Relaxed structures: TiMnRuSi

In TiMnRuSi, one Si atom in 8 was replaced by Zn or Ga. All runs used one cell of 32 atoms, in which the atoms and the lattice relaxed.

TiMnRuSi (F-43m), spin-polarized, relaxed in PBEsol:
{"group": "F-43m", "cell": {"a": 5.837}, "sites": [["Mn", "4d", 0.25, 0.25, 0.75], ["Ru", "4c", 0.25, 0.25, 0.25], ["Si", "4b", 0, 0, 0.5], ["Ti", "4a", 0, 0, 0]]}

Zn substituting for Si in TiMnRuSi (F-43m), 1 in 8, spin-polarized, relaxed in PBEsol:
{"group": "F-43m", "cell": {"a": 11.711}, "sites": [["Mn", "16e", 0.1236, 0.1236, 0.6236], ["Mn", "16e", 0.1256, 0.1256, 0.1256], ["Ru", "16e", 0.1234, 0.1234, 0.8766], ["Ru", "16e", 0.1242, 0.1242, 0.3758], ["Si", "4c", 0.25, 0.25, 0.25], ["Si", "24f", 0, 0, 0.2476], ["Ti", "4a", 0, 0, 0], ["Ti", "4b", 0, 0, 0.5], ["Ti", "24g", 0.0009, 0.25, 0.25], ["Zn", "4d", 0.25, 0.25, 0.75]]}

Ga substituting for Si in TiMnRuSi (F-43m), 1 in 8, spin-polarized, relaxed in PBEsol:
{"group": "F-43m", "cell": {"a": 11.707}, "sites": [["Ga", "4d", 0.25, 0.25, 0.75], ["Mn", "16e", 0.1234, 0.1234, 0.6234], ["Mn", "16e", 0.1254, 0.1254, 0.1254], ["Ru", "16e", 0.1233, 0.1233, 0.8767], ["Ru", "16e", 0.1249, 0.1249, 0.3751], ["Si", "4c", 0.25, 0.25, 0.25], ["Si", "24f", 0, 0, 0.2497], ["Ti", "4a", 0, 0, 0], ["Ti", "4b", 0, 0, 0.5], ["Ti", "24g", 0.0001, 0.25, 0.25]]}
